Relaxed structures: GaAl3B2P6

Biaxial strain was applied to GaAl3B2P6 in the (100) plane. Positive strain is tensile. Indices refer to the conventional cell of the ordered crystal (Cm). The atoms and the rest of the lattice relaxed, so that the only stress is the imposed one.

GaAl3B2P6 (Cm), -1.5% biaxial strain in the (100) plane, relaxed in PBE (VASP):
{"group": "Cm", "cell": {"a": 13.81, "b": 3.559, "c": 8.633, "beta": 104.5}, "sites": [["Al", "2a", 0.0651, 0.5, 0.1108], ["Al", "2a", 0.2709, 0, 0.0542], ["Al", "2a", 0.3905, 0.5, 0.7704], ["B", "2a", 0.1161, 0.5, 0.7072], ["B", "2a", 0.2153, 0, 0.4533], ["Ga", "2a", 0.4422, 0.5, 0.3958], ["P", "2a", 0.0341, 0, 0.6632], ["P", "2a", 0.0853, 0, 0.2871], ["P", "2a", 0.1723, 0.5, 0.9425], ["P", "2a", 0.2253, 0.5, 0.5856], ["P", "2a", 0.3266, 0, 0.3366], ["P", "2a", 0.4064, 0, 0.9434]]}

GaAl3B2P6 (Cm), -3% biaxial strain in the (100) plane, relaxed in PBE (VASP):
{"group": "Cm", "cell": {"a": 13.914, "b": 3.505, "c": 8.502, "beta": 104.04}, "sites": [["Al", "2a", 0.0648, 0.5, 0.1096], ["Al", "2a", 0.2712, 0, 0.0537], ["Al", "2a", 0.3899, 0.5, 0.7686], ["B", "2a", 0.1153, 0.5, 0.7059], ["B", "2a", 0.2154, 0, 0.4537], ["Ga", "2a", 0.4424, 0.5, 0.3949], ["P", "2a", 0.034, 0, 0.6638], ["P", "2a", 0.0859, 0, 0.2888], ["P", "2a", 0.1722, 0.5, 0.9419], ["P", "2a", 0.2252, 0.5, 0.5863], ["P", "2a", 0.3265, 0, 0.337], ["P", "2a", 0.4071, 0, 0.9458]]}

GaAl3B2P6 (Cm), -4.5% biaxial strain in the (100) plane, relaxed in PBE (VASP):
{"group": "Cm", "cell": {"a": 14.028, "b": 3.451, "c": 8.37, "beta": 103.62}, "sites": [["Al", "2a", 0.0644, 0.5, 0.1081], ["Al", "2a", 0.2717, 0, 0.0532], ["Al", "2a", 0.3892, 0.5, 0.7664], ["B", "2a", 0.1148, 0.5, 0.7048], ["B", "2a", 0.2153, 0, 0.4538], ["Ga", "2a", 0.4426, 0.5, 0.3944], ["P", "2a", 0.0341, 0, 0.6649], ["P", "2a", 0.0863, 0, 0.2904], ["P", "2a", 0.1723, 0.5, 0.9415], ["P", "2a", 0.225, 0.5, 0.587], ["P", "2a", 0.3266, 0, 0.3378], ["P", "2a", 0.4077, 0, 0.9478]]}

GaAl3B2P6 (Cm), -4.5% biaxial strain in the (100) plane, other dimensions held, relaxed in PBE (VASP):
{"group": "Cm", "cell": {"a": 13.671, "b": 3.451, "c": 8.37, "beta": 104.35}, "sites": [["Al", "2a", 0.0663, 0.5, 0.1096], ["Al", "2a", 0.2711, 0, 0.055], ["Al", "2a", 0.39, 0.5, 0.7686], ["B", "2a", 0.1144, 0.5, 0.7036], ["B", "2a", 0.2157, 0, 0.4559], ["Ga", "2a", 0.4419, 0.5, 0.3923], ["P", "2a", 0.0336, 0, 0.6627], ["P", "2a", 0.0861, 0, 0.2898], ["P", "2a", 0.1722, 0.5, 0.9398], ["P", "2a", 0.2254, 0.5, 0.5872], ["P", "2a", 0.3258, 0, 0.3381], ["P", "2a", 0.4074, 0, 0.9475]]}
